Relaxed structures: Co6Al

Hydrostatic pressure was applied to Co6Al. The atoms and the lattice relaxed at each pressure.

Co6Al (R-3), at 1.5 GPa, spin-polarized, relaxed in r2SCAN (VASP):
{"group": "R-3", "cell": {"a": 10.486, "c": 2.47}, "sites": [["Al", "3a", 0, 0, 0], ["Co", "18f", 0.0487, 0.8083, 0.6498]]}

Co6Al (R-3), at 1.5 GPa, spin-polarized, relaxed in PBEsol (VASP):
{"group": "R-3", "cell": {"a": 10.319, "c": 2.455}, "sites": [["Al", "3a", 0, 0, 0], ["Co", "18f", 0.0512, 0.8079, 0.6213]]}

Co6Al (R-3), at 3 GPa, spin-polarized, relaxed in r2SCAN (VASP):
{"group": "R-3", "cell": {"a": 10.459, "c": 2.463}, "sites": [["Al", "3a", 0, 0, 0], ["Co", "18f", 0.0486, 0.8083, 0.65]]}

Co6Al (R-3), at 3 GPa, spin-polarized, relaxed in PBEsol (VASP):
{"group": "R-3", "cell": {"a": 10.296, "c": 2.449}, "sites": [["Al", "3a", 0, 0, 0], ["Co", "18f", 0.0511, 0.8079, 0.6216]]}

Co6Al (R-3), at 6 GPa, spin-polarized, relaxed in r2SCAN (VASP):
{"group": "R-3", "cell": {"a": 10.407, "c": 2.451}, "sites": [["Al", "3a", 0, 0, 0], ["Co", "18f", 0.0484, 0.8083, 0.6504]]}

Co6Al (R-3), at 6 GPa, spin-polarized, relaxed in PBEsol (VASP):
{"group": "R-3", "cell": {"a": 10.253, "c": 2.437}, "sites": [["Al", "3a", 0, 0, 0], ["Co", "18f", 0.0511, 0.808, 0.6222]]}
